Relaxed structures from a DFT study of interstitial Cl in BaTiO3 (P4mm)

They can include metastable forms and reference structures, such as a clean host or a free molecule. Learned potentials proposed many of the starting structures, and made any amorphous part.

A periodic cell (Ba12ClO36Ti12, charge -1), relaxed in r2SCAN:
61
Lattice="-3.972 -7.944 -4.1134 3.972 -7.944 4.1134 -7.944 3.972 4.1134" pbc="T T T"
Ti -5.965 -6.076 -2.198
O -3.946 -6.027 -2.17
Ba -4.132 -4.009 -0.154
O -2.01 -1.953 -0.201
Ba -4.095 -8.096 -0.106
Ba -7.907 -4.047 -0.106
O -1.985 -9.906 0.014
Cl -1.985 -6.217 -0.03
O -5.956 -2.043 0.036
Ba -3.755 -11.926 0.093
O -6.031 -9.805 0.098
O -5.928 -6.036 0.071
O -2.002 -3.994 1.11
Ti -9.963 -2.042 1.706
Ti -6.006 -9.994 1.921
Ti -2.005 -9.866 1.92
Ti -9.913 -5.988 1.905
O -9.964 -4.05 1.898
O -7.956 -2.053 1.936
Ti -5.997 -2.042 1.881
O -3.999 -9.972 2.038
O -0.007 -10.006 1.993
O 1.89 -7.927 2.045
O -7.976 -6.004 2.009
Ti -5.922 -6.029 1.988
O -6.003 -4.012 2.044
O -0.075 -2.11 2.043
O -2.001 -0.008 2.033
O -1.983 -11.992 2.052
Ti 1.932 -10.045 2.081
O -1.974 -8.065 2.129
O -5.946 -7.957 2.081
O -3.927 -5.889 2.131
Ti -2.025 -2.376 2.096
O -3.954 -2.129 2.051
O -5.923 -0.096 2.052
O -3.986 1.936 2.072
O -0.057 -5.865 2.152
Ti -1.998 -5.574 2.303
O -2.004 -3.951 3.251
O -5.97 -9.982 4.018
Ba -7.984 -7.964 4.03
Ba -3.96 -7.957 4.014
Ba -7.852 -4.142 4.047
Ba -3.984 -0.055 4.023
Ba -7.834 -0.021 3.955
Ba 0.006 -8.02 4.087
Ba 3.882 -8.042 4.056
O -5.978 -6.038 4.077
O 1.971 -6.018 4.147
O -5.971 1.931 4.126
O -1.973 -6.137 4.221
Ba -4.217 -4.003 4.207
O -6.031 -2.008 4.198
O -5.963 -8.039 6.078
O -3.964 -6.013 6.132
Ti -1.989 -5.979 6.065
Ti -6.038 -2.008 6.08
O -2.013 -4.026 6.158
O -4.006 -2.014 6.188
O -5.949 -0.017 6.161

A periodic cell (Ba12ClO36Ti12, atomic moments summing to 0.9 μB), relaxed in r2SCAN:
61
Lattice="-3.972 -7.944 -4.1134 3.972 -7.944 4.1134 -7.944 3.972 4.1134" pbc="T T T"
O -3.951 -6.054 -2.168
Ti -5.972 -6.029 -2.215
Ba -4.096 -8.083 -0.099
Ba -7.927 -4.053 -0.11
Ba -4.128 -4.013 -0.14
O -2.006 -1.969 -0.112
O -1.976 -9.904 0.041
Cl -1.974 -6.189 -0.032
O -5.958 -2.041 0.03
Ba -3.794 -11.906 0.07
O -6.012 -9.826 0.097
O -5.931 -6.046 0.07
O -1.992 -4.019 1.216
Ti -9.985 -2.085 1.701
Ti -6.04 -9.995 1.913
Ti -2.027 -9.825 1.942
Ti -9.967 -6.008 1.899
Ti -5.981 -6.046 1.945
O -9.931 -4.031 1.902
Ti -6.035 -2.053 1.878
O -7.945 -2.043 1.939
O -1.979 -12.063 2.046
Ti 1.917 -10.071 2.047
O -3.954 -9.973 2.047
O -0.01 -10 2.039
O -7.935 -6.002 2.024
Ti 1.88 -6.006 1.957
O -5.977 -4.003 2.041
Ti -2.059 -2.154 1.975
O -3.939 -2.102 2.036
O 0.007 -2.083 2.027
O -5.925 -0.079 2.043
O -1.994 -0.108 2.019
O -5.935 -7.953 2.089
O -1.978 -8.012 2.135
O -9.907 -7.949 2.053
O 1.906 -7.919 2.066
O -3.922 -5.913 2.137
O -0.045 -5.889 2.149
O -3.974 1.91 2.058
Ti -2.026 -5.724 2.327
O -2.016 -3.915 3.065
O -5.968 -9.979 4.018
Ba -7.983 -7.959 4.03
Ba -3.999 -7.965 4.04
Ba -7.842 -4.151 4.042
Ba -3.996 -0.06 4.035
Ba -7.833 -0.017 3.963
Ba 0.002 -8.01 4.083
O -5.952 1.934 4.109
O -1.988 -6.103 4.203
O -5.97 -6.033 4.179
O 1.969 -6.019 4.153
Ba -4.207 -4.003 4.198
O -6.028 -2.01 4.194
O -5.974 -8.028 6.115
Ti -1.998 -6 6.099
O -1.989 -4.027 6.13
O -3.949 -6.011 6.16
O -3.983 -2.013 6.18
Ba -4.05 -4.061 8.142

A periodic cell (Ba26ClO78Ti26, charge -1), relaxed in r2SCAN:
131
Lattice="11.9159 3.972 0 0 11.9159 -4.1134 3.972 0 12.3402" pbc="T T T"
O 5.968 13.879 -4.022
Ti 9.891 13.838 -2.157
Ti 5.924 9.933 -2.114
Ti 9.916 9.905 -2.128
Ti 1.959 9.999 -2.144
O 1.975 11.888 -2.125
O 1.999 7.947 -1.998
O 3.969 9.945 -1.981
O 7.913 9.953 -1.971
O 11.905 9.956 -1.985
O 5.95 11.924 -1.981
O 7.934 13.897 -1.999
O 11.905 13.9 -2.002
O 5.914 7.959 -1.943
O 9.915 11.966 -1.927
O 1.989 1.95 -0.029
Ba 7.938 3.943 -0.022
Ba 3.969 4.002 -0.03
O 1.988 5.958 -0.029
Ba 7.93 7.949 -0.008
Ba 3.943 7.955 0.016
Ba 11.908 7.99 -0.033
Ba 4.07 11.824 0.011
Ba 7.922 11.927 -0.003
Ba 11.928 11.92 0.004
O 5.975 5.957 0.108
O 9.902 5.956 0.087
O 5.967 9.92 0.15
O 1.972 9.974 0.087
O 9.891 9.957 0.11
O 9.883 13.893 0.16
Ti 1.964 2.037 1.777
Ti 5.935 1.973 1.925
Ti 9.913 5.924 1.928
Ti 5.959 5.966 1.949
Ti 9.903 9.923 1.944
O 3.977 1.973 2.019
O 1.98 3.906 1.992
O 11.906 5.947 2.003
O 1.978 7.916 2.02
Ti 5.944 9.91 2.009
Ti 1.968 10.016 1.971
Ti 9.912 13.863 2.008
O 5.993 3.96 2.075
O 9.911 3.989 2.105
O 4.01 5.946 2.056
Ti 1.974 6.032 2.122
O 7.952 5.953 2.116
O 5.973 7.928 2.124
O 9.883 7.949 2.068
O 3.985 9.896 2.12
O 7.927 9.94 2.132
O 11.877 9.924 2.052
O 5.916 11.926 2.133
O 9.902 11.913 2.135
O 11.881 13.869 2.119
O 13.894 15.786 2.183
Ba 4.096 4.011 4.013
O 1.982 6.059 3.958
Ba 11.789 7.978 4.001
Ba 11.781 3.857 4.101
Ba 7.934 3.967 4.104
Ba 3.949 7.908 4.128
Ba 7.927 7.92 4.104
Ba 3.951 11.908 4.107
Ba 7.925 11.899 4.105
Ba 11.933 11.88 4.121
Cl 1.964 1.777 4.16
O 5.957 9.907 4.225
O 9.918 9.924 4.238
O 9.921 13.89 4.228
O 13.893 13.87 4.231
O 5.924 1.984 4.275
O 5.968 5.956 4.268
O 9.959 5.952 4.257
O 13.896 7.989 5.293
Ti 5.942 1.999 6.128
Ti 5.971 5.953 6.141
Ti 9.944 5.953 6.107
Ti 5.929 9.927 6.087
Ti 9.898 9.897 6.081
Ti 13.885 13.791 6.082
Ti 9.934 13.874 6.074
O 5.996 3.975 6.247
O 9.953 3.995 6.247
O 3.93 5.882 6.24
O 7.96 5.961 6.231
O 5.944 7.928 6.227
O 9.893 7.951 6.239
O 11.953 9.848 6.237
O 3.979 9.922 6.22
O 7.954 9.917 6.222
O 5.961 11.877 6.22
O 9.952 11.894 6.22
O 13.896 11.945 6.214
O 11.901 13.899 6.22
O 7.925 1.989 6.256
O 3.917 2.113 6.334
O 11.95 6.084 6.332
Ti 13.894 9.607 6.287
Ti 13.902 6.402 6.487
O 13.905 8.032 7.434
Ba 7.951 3.99 8.232
Ba 11.922 3.962 8.217
Ba 3.989 7.922 8.219
Ba 7.907 7.934 8.232
Ba 7.946 11.884 8.191
Ba 11.902 11.887 8.198
Ba 15.861 15.846 8.186
O 5.976 1.956 8.346
O 5.993 5.982 8.348
O 5.958 9.902 8.326
O 13.885 13.872 8.343
Ba 4.207 4.016 8.402
O 13.885 5.833 8.407
O 9.904 5.942 8.383
Ba 11.691 7.957 8.394
O 9.896 9.948 8.369
O 13.887 10.148 8.406
Ti 5.988 1.985 10.215
Ti 9.911 5.923 10.239
O 7.964 1.943 10.333
Ti 13.904 5.9 10.26
Ti 5.978 6.04 10.346
O 3.968 1.979 10.356
O 6.01 3.919 10.364
O 9.916 3.96 10.355
O 13.889 3.992 10.387
O 7.963 5.962 10.357
O 11.895 5.963 10.371
O 13.89 7.987 10.352

A periodic cell (Ba26ClO78Ti26, charge +1), relaxed in r2SCAN:
131
Lattice="11.9159 3.972 0 0 11.9159 -4.1134 3.972 0 12.3402" pbc="T T T"
O 5.949 13.881 -4.021
Ti 1.956 9.928 -2.181
O 1.97 11.907 -2.155
Ti 9.874 13.861 -2.159
Ti 5.927 9.92 -2.141
Ti 9.894 9.953 -2.118
O 1.976 7.947 -1.998
O 5.93 7.938 -1.98
O 3.955 9.925 -2.002
O 7.913 9.93 -1.975
O 11.913 9.936 -1.978
O 5.938 11.908 -2.001
O 7.923 13.895 -2.01
O 11.904 13.894 -2.016
O 9.906 11.942 -1.939
O 1.968 1.978 -0.055
Ba 7.905 3.944 -0.013
Ba 3.966 3.978 -0.05
O 9.896 5.941 0.048
Ba 3.946 7.94 -0.02
Ba 7.907 7.949 -0.007
Ba 11.887 7.968 -0.04
Ba 4.049 11.802 -0.014
Ba 7.904 11.924 -0.009
Ba 11.894 11.915 -0.018
O 1.973 5.969 0.109
O 5.947 5.952 0.108
O 5.953 9.904 0.13
O 9.902 9.929 0.118
O 1.966 9.964 0.12
O 9.882 13.887 0.129
Ti 1.947 1.95 1.74
Ti 5.902 1.971 1.934
Ti 9.903 5.934 1.941
Ti 5.941 5.959 1.948
O 3.953 1.979 2
O 1.97 3.959 2.026
Ti 1.965 5.92 1.952
O 11.907 5.947 1.978
Ti 1.949 9.872 1.963
Ti 5.946 9.917 1.984
Ti 9.893 9.928 1.953
Ti 9.854 13.88 1.978
O 5.954 3.962 2.087
O 9.91 3.979 2.093
O 7.948 5.944 2.09
O 3.965 5.953 2.095
O 5.952 7.924 2.113
O 9.907 7.919 2.079
O 1.97 7.953 2.09
O 3.963 9.92 2.113
O 7.932 9.911 2.115
O 11.899 9.922 2.094
O 5.95 11.893 2.115
O 9.907 11.9 2.114
O 11.905 13.895 2.109
Ba 4.032 4.019 4.037
Ba 11.819 7.984 4.041
Cl 1.967 1.843 4.104
Ba 11.782 3.847 4.089
Ba 7.908 3.952 4.092
Ba 3.964 7.944 4.07
Ba 7.93 7.917 4.089
Ba 4 11.859 4.145
Ba 7.919 11.898 4.089
Ba 11.877 11.917 4.064
O 5.895 1.977 4.245
O 9.959 5.939 4.225
O 5.966 5.95 4.221
O 5.955 9.9 4.225
O 9.899 9.917 4.217
O 13.885 9.972 4.188
O 9.901 13.883 4.23
O 13.88 13.884 4.241
O 13.899 7.619 5.695
Ti 13.857 10.064 6.04
Ti 5.872 1.981 6.1
Ti 9.891 5.936 6.08
Ti 5.908 5.951 6.072
Ti 5.949 9.892 6.077
Ti 9.906 9.909 6.061
Ti 9.895 13.867 6.081
Ti 13.873 13.927 6.073
O 7.932 1.976 6.233
O 5.944 3.973 6.226
O 9.915 3.962 6.228
O 3.98 5.974 6.18
O 7.963 5.95 6.218
O 5.959 7.931 6.219
O 9.934 7.936 6.219
O 3.959 9.904 6.218
O 7.938 9.908 6.217
O 11.899 9.95 6.174
O 5.945 11.893 6.208
O 9.91 11.901 6.218
O 13.884 11.921 6.235
O 11.899 13.88 6.222
O 3.969 1.951 6.335
O 13.888 3.953 6.317
O 11.918 5.919 6.348
Ti 13.832 5.798 6.523
O 13.884 8.335 6.943
Ba 7.919 3.965 8.204
Ba 3.961 7.938 8.212
Ba 7.923 7.926 8.203
Ba 7.941 11.871 8.174
Ba 11.875 11.91 8.211
Ba 15.854 15.832 8.18
O 5.956 1.972 8.337
Ba 11.83 3.909 8.27
Ba 4.057 3.986 8.314
Ba 11.784 7.95 8.315
O 5.947 9.887 8.315
O 13.874 13.877 8.342
O 9.894 5.943 8.369
O 13.881 5.899 8.37
O 5.952 5.966 8.355
O 9.91 9.922 8.352
O 13.877 10.083 8.44
Ti 5.957 1.962 10.186
Ti 9.881 5.939 10.21
Ti 5.937 5.973 10.209
O 3.938 1.972 10.329
O 7.934 1.966 10.327
O 5.956 3.973 10.338
O 9.909 3.957 10.346
O 11.909 5.946 10.347
Ti 13.873 5.968 10.336
O 13.878 7.928 10.332
O 13.877 3.951 10.354
O 7.934 5.958 10.356

A periodic cell (Ba26ClO78Ti26, atomic moments summing to 0.9 μB), relaxed in r2SCAN:
131
Lattice="11.9159 3.972 0 0 11.9159 -4.1134 3.972 0 12.3402" pbc="T T T"
O 5.97 13.88 -4.028
Ti 1.952 9.982 -2.16
Ti 9.881 13.847 -2.162
Ti 5.924 9.937 -2.122
Ti 9.905 9.931 -2.108
O 1.978 11.885 -2.136
O 1.992 7.943 -1.972
O 5.918 7.96 -1.954
O 3.97 9.94 -1.986
O 7.915 9.947 -1.96
O 11.925 9.949 -1.951
O 5.958 11.925 -1.989
O 7.938 13.896 -2.006
O 11.908 13.899 -2.009
O 9.917 11.961 -1.92
O 1.982 1.967 -0.034
Ba 7.931 3.949 -0.028
Ba 3.971 3.996 -0.03
Ba 3.936 7.969 0.009
Ba 7.92 7.958 -0.008
Ba 11.898 7.982 -0.029
Ba 4.074 11.824 -0.005
Ba 7.915 11.932 0
Ba 11.916 11.942 0.001
O 1.986 5.96 0.108
O 5.96 5.965 0.103
O 9.899 5.951 0.061
O 5.961 9.921 0.149
O 1.97 9.985 0.124
O 9.903 9.954 0.128
O 9.88 13.899 0.158
Ti 1.959 2.022 1.769
Ti 5.931 1.972 1.918
Ti 9.904 5.93 1.921
Ti 5.949 5.971 1.939
O 3.98 1.969 2.011
O 1.979 3.899 2.033
O 11.899 5.94 1.994
Ti 1.961 6.035 1.993
Ti 5.939 9.922 2.005
Ti 9.891 9.936 1.958
Ti 1.952 10.054 1.988
Ti 9.886 13.882 2.006
O 5.99 3.961 2.069
O 9.903 3.987 2.093
O 3.994 5.944 2.093
O 7.947 5.953 2.101
O 1.979 7.896 2.081
O 5.965 7.933 2.121
O 9.884 7.938 2.067
O 3.984 9.912 2.127
O 7.933 9.939 2.132
O 11.896 9.919 2.092
O 5.929 11.929 2.134
O 9.908 11.915 2.135
O 11.895 13.889 2.125
O 13.895 15.839 2.209
Ba 4.087 3.999 3.993
Ba 11.776 7.966 3.998
Cl 1.972 1.771 4.145
Ba 11.764 3.862 4.087
Ba 7.927 3.963 4.095
Ba 3.949 7.935 4.095
Ba 7.926 7.926 4.096
Ba 3.963 11.911 4.126
Ba 7.921 11.908 4.105
Ba 11.911 11.904 4.095
O 5.971 5.955 4.239
O 9.948 5.951 4.249
O 5.959 9.912 4.23
O 9.911 9.924 4.229
O 13.897 10.034 4.15
O 9.917 13.899 4.229
O 13.892 13.876 4.235
O 5.923 1.992 4.272
O 13.897 7.909 5.361
Ti 13.872 9.818 6.036
Ti 5.912 2.002 6.12
Ti 5.926 5.957 6.087
Ti 9.897 5.954 6.098
Ti 5.924 9.92 6.084
Ti 9.886 9.908 6.072
Ti 13.877 13.835 6.075
Ti 9.925 13.883 6.076
O 5.982 3.987 6.246
O 9.946 3.994 6.249
O 3.964 5.917 6.217
O 7.967 5.963 6.235
O 5.951 7.926 6.224
O 9.913 7.955 6.236
O 3.981 9.914 6.219
O 7.955 9.917 6.223
O 11.952 9.884 6.21
O 5.96 11.89 6.218
O 9.944 11.899 6.216
O 13.9 11.918 6.212
O 11.905 13.892 6.216
O 7.929 1.996 6.258
O 3.933 2.073 6.328
O 11.962 6.047 6.333
Ti 13.873 6.249 6.495
O 13.895 8.065 7.211
Ba 7.939 3.984 8.231
Ba 11.898 3.971 8.24
Ba 3.964 7.926 8.212
Ba 7.912 7.944 8.227
Ba 7.946 11.886 8.188
Ba 11.905 11.885 8.191
Ba 15.859 15.848 8.183
O 5.953 9.893 8.323
O 13.884 13.87 8.34
O 5.966 1.977 8.352
Ba 4.141 4.022 8.375
O 13.888 5.875 8.389
O 5.977 5.983 8.385
O 9.897 5.957 8.379
Ba 11.729 7.976 8.367
O 9.905 9.946 8.365
O 13.894 10.104 8.461
Ti 5.979 1.983 10.21
Ti 9.898 5.946 10.23
O 3.959 1.982 10.349
O 7.953 1.961 10.336
Ti 13.896 5.941 10.286
Ti 5.957 6.017 10.266
O 13.889 7.949 10.348
O 5.99 3.958 10.371
O 9.917 3.964 10.352
O 13.89 3.967 10.364
O 7.948 5.965 10.379
O 11.899 5.962 10.359

A periodic cell (Ba12ClO36Ti12, charge +1), relaxed in HSE06:
61
Lattice="-3.972 -7.944 -4.1134 3.972 -7.944 4.1134 -7.944 3.972 4.1134" pbc="T T T"
Ti -6.018 -5.967 -2.236
O -3.929 -6.017 -2.179
O -7.881 -5.994 -2.054
Ba -4.099 -8.094 -0.069
Cl -1.962 -6.163 -0.061
Ba -7.944 -4.053 -0.107
Ba -4.066 -3.993 -0.099
Ba -3.915 -11.936 0.007
O -1.993 -1.997 0.048
O -1.996 -13.929 0.075
O -1.98 -9.923 0.082
O -5.999 -9.826 0.146
O -5.898 -6.013 0.081
O -5.952 -2.043 0.055
O -1.967 -4.361 1.541
Ti -10.035 -2.129 1.688
Ti -6.087 -10.024 1.919
Ti -2.068 -9.98 1.909
Ti -6.012 -6.08 1.894
Ti 1.843 -6.055 1.919
Ti -10.026 -6.031 1.853
O -9.905 -4.008 1.877
Ti -6.052 -2.092 1.865
Ti -2.109 -1.879 1.877
O -1.954 -11.963 2.046
O -3.902 -9.977 2.049
O -9.928 -7.919 2.041
O -7.887 -5.987 2.024
O -7.911 -2.027 1.957
O -3.956 -1.966 2.01
O 0.064 -1.995 1.996
O 0.03 -9.977 2.063
O -5.943 -7.938 2.093
O 1.973 -7.947 2.065
O -5.921 -3.977 2.056
O -5.946 0.006 2.053
O -1.969 -0.025 2.057
O -1.975 -8.003 2.155
O -3.934 -6.037 2.193
O 0.028 -6.011 2.163
Ti -2.101 -6.157 2.352
O -2.003 -3.613 2.735
O -5.96 -9.965 4.028
Ba -8.002 -7.975 3.985
Ba -7.853 -4.156 4.005
Ba -7.899 -0.027 3.993
Ba -4.051 -8.04 4.085
Ba -0.013 -8.012 4.066
Ba -4.115 -3.995 4.135
Ba -4.025 -0.064 4.054
O -5.951 1.93 4.093
O -5.963 -6.014 4.23
O -1.979 -6.037 4.18
O -6.022 -2.017 4.202
Ti -6.066 -6.101 6.046
O -5.955 -7.982 6.134
Ti -2.07 -6.048 6.143
O -1.979 -4.005 6.139
O -3.913 -5.999 6.175
O -3.963 -2.017 6.181
Ba -4.049 -4.031 8.096

A periodic cell (Ba12ClO36Ti12, net moment 1 μB), relaxed in HSE06:
61
Lattice="-3.972 -7.944 -4.1134 3.972 -7.944 4.1134 -7.944 3.972 4.1134" pbc="T T T"
O -3.931 -6.058 -2.179
Ti -6.012 -6.019 -2.247
Ba -4.115 -8.106 -0.115
Ba -7.936 -4.063 -0.121
Ba -4.135 -4.036 -0.142
Cl -1.968 -6.227 -0.013
O -5.953 -2.068 0.039
O -2.004 -1.922 -0.044
Ba -3.82 -11.888 0.07
O -1.972 -9.909 0.064
O -5.915 -6.059 0.088
O -6.006 -9.811 0.192
O -1.98 -4.037 1.193
Ti -10.017 -2.135 1.699
Ti -6.069 -2.062 1.847
Ti -2.095 -2.09 1.823
Ti -6.061 -9.998 1.937
Ti -2.053 -9.822 1.93
Ti -6.019 -6.057 1.901
Ti -10.015 -6.044 1.855
Ti 1.838 -6.02 1.95
O -9.91 -4.021 1.882
O -7.922 -2.037 1.946
O -1.972 -12.09 2.048
Ti 1.882 -10.117 1.98
O -7.882 -5.998 2.033
O -3.91 -2.085 2.015
O 0.038 -2.065 2.014
O -9.933 -0.062 2.034
O -5.924 -0.083 2.037
O -1.979 -0.11 2.021
O -7.936 -9.95 2.098
O -3.931 -9.988 2.067
O 0.021 -10.013 2.055
O -9.895 -7.924 2.064
O -5.909 -7.921 2.124
O 1.911 -7.887 2.072
O -5.959 -3.991 2.057
O -3.952 1.899 2.066
O -1.969 -8.058 2.154
O -3.883 -5.894 2.174
O -0.026 -5.875 2.162
Ti -2.058 -5.655 2.319
O -2.025 -3.901 3.049
Ba -7.842 -0.043 3.939
Ba -8.003 -7.972 4.014
Ba -3.991 -7.967 4.024
Ba -7.846 -4.169 4.02
Ba -4.012 -0.085 4.014
O -5.952 -9.965 4.051
Ba -0.034 -7.997 4.053
O -5.943 1.912 4.129
O -1.979 -6.082 4.214
O 1.959 -6.014 4.165
Ba -4.2 -3.975 4.19
O -6.029 -2.003 4.222
O -5.957 -6.022 4.253
Ti -2.03 -5.996 6.062
O -3.915 -6.012 6.179
O -1.983 -4.037 6.158
Ba -4.059 -4.052 8.113

A periodic cell (Ba12ClO36Ti12, charge -1), relaxed in HSE06:
61
Lattice="-3.972 -7.944 -4.1134 3.972 -7.944 4.1134 -7.944 3.972 4.1134" pbc="T T T"
Ti -5.969 -6.067 -2.238
O -3.938 -6.023 -2.182
O -1.976 -11.923 -2.046
Ba -4.129 -4.031 -0.168
O -2.007 -1.943 -0.237
Ba -4.114 -8.105 -0.137
Ba -7.915 -4.057 -0.112
O -1.993 -9.911 0.038
Cl -1.981 -6.257 -0.004
Ba -3.761 -11.913 0.091
O -6.029 -9.787 0.138
O -5.913 -6.029 0.132
O -5.944 -2.066 0.06
O -2.003 -3.992 1.084
Ti -9.976 -2.055 1.698
Ti -6.018 -9.987 1.917
Ti -2.017 -9.868 1.902
Ti -9.906 -5.995 1.869
O -9.967 -4.057 1.894
O -7.944 -2.057 1.935
Ti -6.016 -2.051 1.855
O -3.997 -9.984 2.044
O 0.004 -10.024 1.994
O 1.888 -7.892 2.045
O -7.975 -6.001 2.021
Ti -5.926 -6.029 1.98
O -3.917 -2.135 2.044
O -0.1 -2.111 2.038
O -5.916 -0.113 2.047
O -2.002 0.032 2.034
O -1.992 -12.013 2.06
Ti 1.915 -10.069 2.064
O -5.927 -7.936 2.105
O -5.995 -4.006 2.064
Ti -2.027 -2.407 2.062
O -3.994 1.941 2.076
O -1.968 -8.121 2.152
O -3.898 -5.867 2.162
O -0.074 -5.836 2.168
Ti -2.003 -5.525 2.307
O -2.019 -3.937 3.241
Ba -7.837 -0.026 3.932
O -5.964 -9.982 4.042
Ba 3.879 -8.051 4.034
Ba -7.971 -7.955 4.013
Ba -3.969 -7.95 4.004
Ba -7.833 -4.16 4.042
Ba -3.984 -0.056 4.005
Ba 0.005 -8.024 4.064
O -5.97 -6.019 4.113
O -1.967 -6.134 4.224
O 1.96 -6.006 4.162
Ba -4.237 -3.993 4.224
O -6.034 -1.993 4.238
O -5.971 1.912 4.153
Ti -1.993 -5.974 6.028
O -5.957 -8.041 6.084
O -3.939 -6.018 6.134
Ti -6.054 -2.001 6.064
O -2.011 -4.03 6.154
O -3.993 -2.002 6.199

A periodic cell (Ba12ClO36Ti12, net moment 1 μB), relaxed in HSE06:
61
Lattice="-3.972 -7.944 -4.1134 3.972 -7.944 4.1134 -7.944 3.972 4.1134" pbc="T T T"
Ti -5.999 -5.971 -2.229
O -3.947 -6.012 -2.177
O -7.9 -6.003 -2.052
Ba -4.079 -8.097 -0.094
Cl -1.972 -6.141 -0.069
Ba -7.937 -4.06 -0.103
Ba -4.071 -3.979 -0.117
Ba -3.883 -11.93 0
O -1.998 -1.976 0.024
O -1.99 -13.938 0.084
O -1.988 -9.926 0.096
O -5.926 -6.019 0.054
O -5.953 -2.041 0.062
O -5.99 -9.817 0.156
O -1.996 -4.281 1.524
Ti -10.016 -2.101 1.684
Ti -9.948 -6.022 1.84
Ti -6.063 -10.012 1.918
Ti -2.041 -9.954 1.918
Ti -5.915 -6.068 1.886
O -9.932 -3.997 1.883
Ti -6.037 -2.068 1.875
O -7.931 -2.017 1.939
Ti -2.052 -1.913 1.864
O -1.97 -11.977 2.047
O -7.982 -5.984 2.031
O -5.97 -3.974 2.049
O -3.95 -2 2.001
O 0.022 -2.011 2.001
O -1.976 -0.045 2.047
O -3.921 -9.981 2.053
O 0.007 -9.981 2.066
O 1.973 -7.955 2.053
O -5.981 -7.947 2.092
O -5.948 -0.024 2.066
O -1.985 -8.03 2.156
O -4.078 -6.009 2.154
O 0.065 -5.997 2.16
Ti -2.01 -6.131 2.295
O -2.004 -3.629 2.777
O -5.961 -9.954 4.027
Ba -7.992 -7.962 3.98
Ba -7.854 -4.151 3.999
Ba -4.006 -0.055 4.04
Ba -7.88 -0.003 3.983
Ba -4.031 -8.012 4.061
Ba 0.006 -8.015 4.068
Ba -4.121 -4.003 4.123
O -5.955 1.924 4.125
O -5.99 -6.01 4.23
O -6.006 -2.021 4.187
O -2.001 -6.047 4.255
Ti -6.019 -6.085 6.048
Ti -6.071 -2.064 6.023
O -5.972 -7.988 6.121
Ti -2.032 -6.03 6.067
O -3.971 -6.007 6.184
O -1.984 -4.017 6.152
O -3.964 -2.026 6.179
O -5.958 -0.005 6.157
Ba -4.024 -4.039 8.092

A periodic cell (Ba12ClO36Ti12, charge +1), relaxed in DD-RSH-CAM:
61
Lattice="-3.972 -7.944 -4.1134 3.972 -7.944 4.1134 -7.944 3.972 4.1134" pbc="T T T"
Ti -6.016 -5.962 -2.243
O -3.928 -6.017 -2.188
O -3.899 -9.922 -2.123
O -5.943 -7.958 -2.055
O -7.883 -5.991 -2.06
Ba -4.102 -8.102 -0.062
Cl -1.963 -6.169 -0.064
Ba -7.94 -4.053 -0.112
Ba -4.06 -3.993 -0.095
Ba -3.923 -11.928 -0.003
O -1.998 -13.927 0.079
O -1.978 -9.923 0.105
O -5.894 -6.014 0.094
O -5.948 -2.047 0.06
O -1.996 -2.004 0.068
O -6.001 -9.83 0.162
O -1.965 -4.388 1.56
Ti -10.037 -2.127 1.683
Ti -10.024 -6.022 1.832
Ti -6.088 -10.02 1.928
Ti -2.064 -9.985 1.914
Ti -6.008 -6.079 1.892
Ti 1.845 -6.057 1.92
O -9.905 -4.006 1.864
Ti -6.049 -2.086 1.858
O -7.906 -2.03 1.95
Ti -2.112 -1.861 1.876
O -1.955 -11.968 2.048
O -9.936 -7.912 2.035
O -7.885 -5.985 2.02
O -3.958 -1.952 2.011
O -5.952 0.007 2.047
O -3.899 -9.982 2.054
O 0.037 -9.981 2.067
O 1.975 -7.951 2.065
O -5.953 -7.938 2.094
O -5.918 -3.974 2.056
O -1.976 -8.012 2.166
O -3.934 -6.054 2.196
O 0.032 -6.027 2.168
Ti -2.101 -6.176 2.357
O -1.999 -3.59 2.711
O -5.964 -9.965 4.029
Ba -8.009 -7.97 3.979
Ba -7.849 -4.156 4.001
Ba -7.904 -0.03 3.995
Ba -4.058 -8.044 4.087
Ba -0.012 -8.012 4.063
Ba -4.106 -3.99 4.127
Ba -4.027 -0.064 4.055
O -5.952 1.929 4.087
O -5.965 -6.013 4.238
O -1.984 -6.03 4.176
O -6.024 -2.02 4.218
Ti -6.063 -6.098 6.038
O -5.956 -7.981 6.128
Ti -2.068 -6.043 6.137
O -1.987 -4.009 6.141
O -3.911 -6.003 6.175
O -3.963 -2.019 6.184
Ba -4.05 -4.03 8.089

A periodic cell (Ba12ClO36Ti12, net moment 1 μB), relaxed in DD-RSH-CAM:
61
Lattice="-3.972 -7.944 -4.1134 3.972 -7.944 4.1134 -7.944 3.972 4.1134" pbc="T T T"
Ti -6.009 -6.027 -2.26
O -3.929 -6.064 -2.188
Ba -4.12 -8.118 -0.116
Ba -7.933 -4.07 -0.123
Ba -4.138 -4.044 -0.142
O -2.003 -1.917 -0.056
Cl -1.975 -6.225 -0.011
O -5.956 -2.079 0.039
Ba -3.822 -11.876 0.07
O -1.975 -9.916 0.08
O -5.912 -6.064 0.106
O -6.007 -9.811 0.228
O -1.977 -4.018 1.198
Ti -10.015 -2.136 1.696
Ti -10.01 -6.038 1.84
Ti -6.069 -2.063 1.833
Ti -2.091 -2.082 1.787
Ti -2.052 -9.829 1.935
Ti -6.015 -6.056 1.903
O -9.913 -4.022 1.877
O -7.921 -2.042 1.941
Ti 1.88 -10.122 1.973
Ti -6.056 -9.996 1.955
O -7.882 -5.995 2.034
Ti 1.839 -6.011 1.958
O -3.902 -2.08 1.997
O 0.04 -2.058 1.998
O -9.935 -0.064 2.029
O -5.927 -0.092 2.028
O -1.978 -0.111 2.012
O -1.974 -12.114 2.05
O -3.93 -9.995 2.077
O 0.024 -10.024 2.057
O -7.935 -9.95 2.108
O -9.9 -7.916 2.063
O -5.913 -7.914 2.136
O 1.904 -7.874 2.073
O -5.962 -3.987 2.059
O -3.955 1.893 2.059
O -1.969 -8.082 2.157
O -3.876 -5.884 2.183
O -0.033 -5.865 2.169
Ti -2.051 -5.63 2.332
O -2.025 -3.9 3.056
Ba -7.838 -0.049 3.932
Ba -8.005 -7.968 4.01
Ba -3.989 -7.962 4.019
Ba -0.043 -7.995 4.04
Ba -7.851 -4.169 4.024
Ba -4.007 -0.092 4.008
O -5.952 -9.968 4.056
O -5.939 1.907 4.127
O -1.978 -6.079 4.217
O 1.954 -6.012 4.165
Ba -4.202 -3.965 4.19
O -6.031 -1.998 4.244
O -5.959 -6.016 4.262
Ti -2.025 -5.993 6.06
O -3.911 -6.016 6.177
O -1.986 -4.045 6.165
Ba -4.055 -4.049 8.101
